Computed properties of V2Sn3S8Se2 (P3m1)

The starting structure is that of SnS2 (P-3m1), with 2/5 of the Sn replaced by V and 1/5 of the S replaced by Se in one ordered arrangement.

VASP relaxed the cell in PBE+D3(BJ), with PBE PAW potentials (S, V_sv, Se, Sn_d), a 500 eV cutoff, Gaussian smearing of 0.1 eV.

Computing times, on virtual CPUs of a shared server
Method | k-points | One run
PBE+D3(BJ) (VASP) | 11×11×1 | 4.7 min on 16 CPUs
r2SCAN (VASP) | 11×11×1 | 49 min on 8 CPUs
One run is the wall time to compute the 15-atom cell from scratch, at fixed geometry with those k-points, plus any analysis of its bands, orbitals and charges, which differs between methods.

A machine-learned potential finds that this structure, once disturbed, distorts and gains at least 9 meV per atom. The density of states is a broadened average over interpolated bands, and can be 20% or more from the value at the Fermi level itself. The formation energy's elemental references include the S8 molecule. Bulk V2Sn3S8Se2 was computed with parallel spins. At its relaxed geometry under PBE+D3(BJ), one antiparallel start ends within 15 meV per magnetic atom, so the true order is left open.

The crystal is trigonal, P3m1 (No. 156), with a = 3.557 Å, c = 28.365 Å. Its sites are S 1c (2/3, 1/3, 0.0472), 1c (2/3, 1/3, 0.2572), 1a (0, 0, 0.3514), 1c (2/3, 1/3, 0.4425), 1a (0, 0, 0.5368), 1a (0, 0, 0.7540), 1c (2/3, 1/3, 0.8610), 1a (0, 0, 0.9561); V 1b (1/3, 2/3, 0.0014), 1b (1/3, 2/3, 0.3970); Se 1a (0, 0, 0.1438), 1c (2/3, 1/3, 0.6500); Sn 1b (1/3, 2/3, 0.2036), 1b (1/3, 2/3, 0.5903), 1b (1/3, 2/3, 0.8077).

Formation energy (eV/atom): PBE+D3(BJ) gives −0.562
Spin moment per atom (μB): PBE+D3(BJ) gives 0.14
Volume per atom (Å³): PBE+D3(BJ) gives 20.72
Density of states within 0.4 eV of E_F (states/eV per atom): PBE+D3(BJ) gives 0.43

It has no band gap in PBE+D3(BJ), and the states at the Fermi level are mainly V d.